Computed properties of Ni2CoCu5Al8 (Amm2)

Ni2CoCu5Al8 was modelled from RuCu3Al4 (Cmmm; itself made from AlCu by substitution) by replacing Ru by Ni, then replacing 16.7% of the Cu by Co in an ordered pattern.

How was it computed?
VASP relaxed the cell in r2SCAN, with PBE PAW potentials (Al, Co, Ni, Cu), a 500 eV cutoff, Gaussian smearing of 0.1 eV. A copy was also relaxed with the machine-learned potential MACE-MPA-0.

Computing times, on virtual CPUs of a shared Intel Xeon server
Method | k-points | One run
r2SCAN (VASP) | 6×5×6 | not given
r2SCAN (GPAW) | 6×5×6 | 8.3 min on 8 CPUs
MACE-MPA-0 | n/a | under 1 s on 1 CPU
One run is the wall time to compute the 16-atom cell from scratch, at fixed geometry with those k-points, plus any analysis of its bands, orbitals and charges, which differs between methods.

The properties listed below are for a state with no moment on Co or Ni. The density of states is a broadened average over interpolated bands, and can be 20% or more from the value at the Fermi level itself.

What does the calculation predict?
Method | Formation energy (eV/atom) | Volume per atom (Å³) | Bulk modulus (GPa) | Density of states within 0.4 eV of E_F (states/eV per atom)
r2SCAN | −0.398 | 12.33 | n/a | 0.24
MACE-MPA-0 | −0.366 | 12.61 | 142 | n/a

It has no band gap in r2SCAN. The force field EAM has no result, as it relaxes the crystal to another structure.

What is known of its stability?
At 0 K, MACE-MPA-0 finds no imaginary vibration at the zone centre. Its r2SCAN energy of mixing from NiCu3Al4 and NiCo3Al4 in the Cmmm structure is −15 meV/atom.

Where are the atoms?
data_Ni2CoCu5Al8
_symmetry_space_group_name_H-M 'Amm2'
_symmetry_Int_Tables_number 38
_cell_length_a 5.864
_cell_length_b 5.818
_cell_length_c 11.566
_cell_angle_alpha 90
_cell_angle_beta 90
_cell_angle_gamma 90
loop_
_atom_site_label
_atom_site_fract_x
_atom_site_fract_y
_atom_site_fract_z
Al1 0.245 0.2481 0.3756
Al2 0.2465 0.2619 0.1244
Co1 0 0 0.7523
Cu1 0.5 0 0.7539
Cu2 0 0 0.2462
Cu3 0.5 0 0.2475
Cu4 0 0 0.9994
Cu5 0.5 0 0.0049
Ni1 0 0 0.5011
Ni2 0.5 0 0.4947